Tetragonal Sc2PbTiO6 from first principles

Sc2PbTiO6 was derived from Sc2PbHfO6 (P4/mmm; itself made from LaAlO3 by substitution) by replacing Hf by Ti.

PBE: plane-wave DFT (VASP), gave the structure
SevenNet-0: machine-learned potential, relaxed for itself

Computing times, on virtual CPUs of a shared server
Method | k-points | One run
PBE (VASP) | 8×8×4 | 3.7 min on 1 CPU
SevenNet-0 | n/a | under 1 s on 1 CPU
One run is the wall time to compute the 10-atom cell from scratch, at fixed geometry with those k-points, plus any analysis of its bands, orbitals and charges, which differs between methods.

A machine-learned potential finds that this structure, once disturbed, distorts and gains at least 609 meV per atom. Spin-orbit coupling is left out of the properties listed below, though the crystal holds Pb. In PBE, the conduction edge lies off the points of symmetry and was only roughly located, which at times puts the electron mass 10% or more off.

The crystal is tetragonal (P4/mmm). Its primitive cell in JSON:
{"lattice_angstrom": [[3.9531, 0.0, 0.0], [0.0, 3.9531, 0.0], [0.0, 0.0, 8.2455]], "species": ["O", "O", "O", "O", "O", "O", "Sc", "Sc", "Ti", "Pb"], "fractional": [[0.5, 0.0, 0.691], [0.0, 0.5, 0.691], [0.0, 0.0, 0.0], [0.5, 0.0, 0.309], [0.0, 0.5, 0.309], [0.0, 0.0, 0.5], [0.0, 0.0, 0.7401], [0.0, 0.0, 0.2599], [0.5, 0.5, 0.5], [0.5, 0.5, 0.0]]}

Sc has 6 O at 1.98 to 2.14 Å; Pb has 4 O at 2.80 Å.

Method | Band gap (eV) | Formation energy (eV/atom) | Volume per atom (Å³) | Harmonic-mean electron mass (m_e)
PBE | 0.30 | −2.161 | 12.88 | 1.402
SevenNet-0 | n/a | −2.181 | 12.82 | n/a

In PBE the gap is nearly direct; the valence edge is mainly O p; the conduction edge is mainly Ti d.

At 0 K, SevenNet-0 finds it unstable, with imaginary vibration at the zone centre (down to 412i cm⁻¹).